Relaxed structures: VNbO4

One point defect at a time was put into VNbO4: O vacancy (next to 1 Nb and 2 V); V vacancy; O interstitial. The perfect cell has 24 atoms. Its lattice was held, and the atoms relaxed.

A neutral O vacancy (next to 1 Nb and 2 V) in VNbO4 (Imm2), 24-atom cell, spin-polarized, relaxed in PBEsol:
{"group": "Fmm2", "cell": {"a": 7.891, "b": 12.294, "c": 17.344}, "sites": [["Nb", "4a", 0, 0, 0.0581], ["Nb", "4a", 0, 0, 0.5557], ["Nb", "8b", 0.25, 0.25, 0.3068], ["O", "4a", 0, 0, 0.1704], ["O", "8b", 0.25, 0.25, 0.4193], ["O", "8c", 0, 0.1243, 0.9983], ["O", "8c", 0, 0.128, 0.5009], ["O", "8c", 0, 0.2416, 0.3324], ["O", "8d", 0.2456, 0, 0.5842], ["O", "16e", 0.2349, 0.1244, 0.7476], ["V", "8c", 0, 0.2498, 0.9428], ["V", "8d", 0.2487, 0, 0.693]]}

A neutral V vacancy in VNbO4 (Imm2), 24-atom cell, spin-polarized, relaxed in PBEsol:
{"group": "Fmm2", "cell": {"a": 7.891, "b": 12.294, "c": 17.344}, "sites": [["Nb", "8c", 0, 0.2453, 0.8075], ["Nb", "8d", 0.2405, 0, 0.0591], ["O", "4a", 0, 0, 0.0628], ["O", "4a", 0, 0, 0.5759], ["O", "8b", 0.25, 0.25, 0.3379], ["O", "8c", 0, 0.1186, 0.7428], ["O", "8c", 0, 0.1391, 0.2534], ["O", "8c", 0, 0.2485, 0.9255], ["O", "8d", 0.2297, 0, 0.6658], ["O", "16e", 0.2457, 0.1295, 0.5011], ["V", "4a", 0, 0, 0.687], ["V", "8b", 0.25, 0.25, 0.4465]]}

A neutral O interstitial in VNbO4 (Imm2), 24-atom cell, spin-polarized, relaxed in PBEsol:
25
Lattice="3.9456 -6.1469 0 3.9456 6.1469 0 3.9456 0 8.6722" pbc="T T T"
O 3.921 -1.537 0.635
O 3.97 4.61 0.635
V 1.973 -1.537 0.869
V 5.918 -1.537 1.387
O 1.973 -0.014 1.918
O 5.918 3.088 1.918
O 5.918 -3.106 2.246
O 5.918 0.032 2.246
Nb 5.918 -4.74 3.1
Nb 5.918 1.666 3.1
O 3.946 1.537 3.545
O 7.891 1.537 3.545
O 5.918 -4.822 5.054
O 5.918 1.748 5.054
V 3.946 1.537 5.467
V 7.891 1.537 5.467
O 5.918 4.61 6.154
O 7.703 -3.164 6.465
O 4.133 0.091 6.465
O 7.703 0.091 6.465
O 8.079 2.983 6.465
Nb 8.178 -1.537 7.271
Nb 7.604 4.61 7.271
O 5.918 -1.537 7.785
O 9.864 -1.537 8.304
